Trigonal KMgIrCl6 from first principles

KMgIrCl6 was modelled from RbMgIrCl6 (P312) by replacing Rb by K.

Method
The geometry is from PBEsol (VASP, 450 eV cutoff) under symmetry constraints. Single-point runs followed with the hybrid HSE06 (Quantum ESPRESSO) and LDA+SOC (GPAW).

Computing times, on virtual CPUs of a shared Intel Xeon server
Method | k-points | One run
PBEsol (VASP) | 5×5×4 | not given
LDA+SOC (GPAW) | 5×5×4 | 3.5 min on 2 CPUs
r2SCAN (VASP) | 5×5×4 | not given
HSE06 (Quantum ESPRESSO) | 3×3×2 | not given
DD-r2SCANH (VASP) | 3×3×2 | not given
HSE06+BSE (VASP) | 5×5×4 | not given
One run is the wall time to compute the 9-atom cell from scratch, at fixed geometry with those k-points, plus any analysis of its bands, orbitals and charges, which differs between methods. One run of DD-r2SCANH (VASP) leaves out the run for its permittivity. The time of a method with +BSE in its name includes its semilocal bands and screening, but not the run whose gap it borrows.

The HSE06 k-mesh misses a band edge, which was reached by a step of 0.08 eV along the PBEsol bands. Optical values are for the mean permittivity over polarisations, from direct transitions, broadened by 0.1 eV or more, and lack excitons, local fields and phonons. They have a k-mesh of their own (8×8×6), which can leave them a few per cent off. The onset of absorption is not the band gap. In tests on known crystals, it was typically 23% too low in PBEsol and 8% too low in r2SCAN. For HSE06 they come from the transitions of PBEsol, all moved by the difference between the direct gaps, which can jump by a few tenths of an eV where that gap changes its k-point or its bands. In tests on transparent crystals, the index at 589 nm was typically 11% too high in PBEsol and 6% too high in r2SCAN, and 3 or 4% off with the hybrid HSE06.

Properties
Property | Method and value
Band gap (eV) | PBEsol gives 2.17, HSE06 gives 3.86, LDA+SOC gives 1.94
Formation energy (eV/atom) | PBEsol gives −1.339
Volume per atom (Å³) | PBEsol gives 26.27
Onset of strong absorption (10 per μm), in eV | PBEsol gives 4.05
Reflectance at 589 nm (%) | PBEsol gives 12.6, HSE06 gives 8.8
Refractive index at 589 nm | PBEsol gives 2.10, HSE06 gives 1.85

In PBEsol the gap is indirect; the valence edge is mainly Ir d and Cl p; the conduction edge is mainly Ir d and Cl p. The hybrid DD-r2SCANH in the program VASP disagrees on the band gap, giving 5.56 eV. Excitons were added by the Bethe-Salpeter equation (HSE06+BSE, in VASP), on r2SCAN bands moved rigidly to the gap of HSE06. In tests, such excitons' binding energies lay 10 to 90% above those of published calculations. The ions are held still. In a polar crystal their screening weakens the real binding, at times severalfold if it is well under 1 eV. HSE06's gap is often 1 to 3 eV too narrow in a wide-gap crystal, and about 1 eV in a thin film, which puts the excitons too low by as much, and an index up to 15% too high. In HSE06+BSE, the lowest direct exciton's binding energy is 3.02 eV and the lowest bright exciton's energy is 3.14 eV. The binding energy counts from the smallest direct gap, and that exciton is dark or weak.

Stability
At 0 K, PBEsol finds no imaginary vibration at the zone centre.

Structure
data_KMgIrCl6
_symmetry_space_group_name_H-M 'P312'
_symmetry_Int_Tables_number 149
_cell_length_a 6.246
_cell_length_b 6.246
_cell_length_c 6.998
_cell_angle_alpha 90
_cell_angle_beta 90
_cell_angle_gamma 120
loop_
_atom_site_label
_atom_site_fract_x
_atom_site_fract_y
_atom_site_fract_z
Mg1 0.3333 0.6667 0.5
Cl1 0.6474 0.0181 0.3069
K1 0 0 0
Ir1 0.6667 0.3333 0.5

K has 6 Cl at 3.12 Å; Mg has 6 Cl at 2.49 Å; Ir has 6 Cl at 2.34 Å.